Crystal record: NiSnSe3 (C2/m)

This crystal was built from PdSnSe3 (C2/m) by replacing Pd by Ni.

How was it computed?
Structure relaxed by r2SCAN+rVV10 in the program VASP. Also run on that structure: the hybrid HSE06 (VASP). Relaxed separately: rev-vdW-DF2 (VASP).

Computing times, on virtual CPUs of a shared Intel Xeon server
Method | k-points | One run
r2SCAN+rVV10 (VASP) | 6×6×3 | 3.8 min on 8 CPUs
rev-vdW-DF2 (VASP) | 6×6×3 | 2.8 min on 2 CPUs
v2-sregTM (VASP) | 6×6×3 | 6.2 min on 2 CPUs
HSE06 (VASP) | 4×4×2 | 7.3 min on 16 CPUs
One run is the wall time to compute the 10-atom cell from scratch, at fixed geometry with those k-points, plus any analysis of its bands, orbitals and charges, which differs between methods.

The properties listed below are for a state with no moment on Ni.

Where are the atoms?
data_NiSnSe3
_symmetry_space_group_name_H-M 'C2/m'
_symmetry_Int_Tables_number 12
_cell_length_a 15.403
_cell_length_b 3.617
_cell_length_c 9.401
_cell_angle_alpha 90
_cell_angle_beta 106.12
_cell_angle_gamma 90
loop_
_atom_site_label
_atom_site_fract_x
_atom_site_fract_y
_atom_site_fract_z
Se1 0.8677 0 0.0046
Se2 0.3079 0 0.3723
Se3 0.5845 0 0.3097
Ni1 0.127 0 0.4726
Sn1 0.4109 0 0.1964

Ni has 4 Se at 2.34 to 2.36 Å; Sn has 4 Se at 2.51 to 2.59 Å.

What does the calculation predict?
Property | r2SCAN+rVV10 | HSE06 | rev-vdW-DF2
Band gap (eV) | 0.54 | 1.48 | 0.17
Formation energy (eV/atom) | −0.295 | n/a | −0.220
Volume per atom (Å³) | 25.16 | n/a | 25.04
Harmonic-mean electron mass (m_e) | 0.432 | n/a | n/a
Harmonic-mean hole mass (m_e) | 1.69 | n/a | n/a

In r2SCAN+rVV10 the gap is indirect; the valence edge is mainly Ni d and Se p; the conduction edge is mainly Ni d and Se p.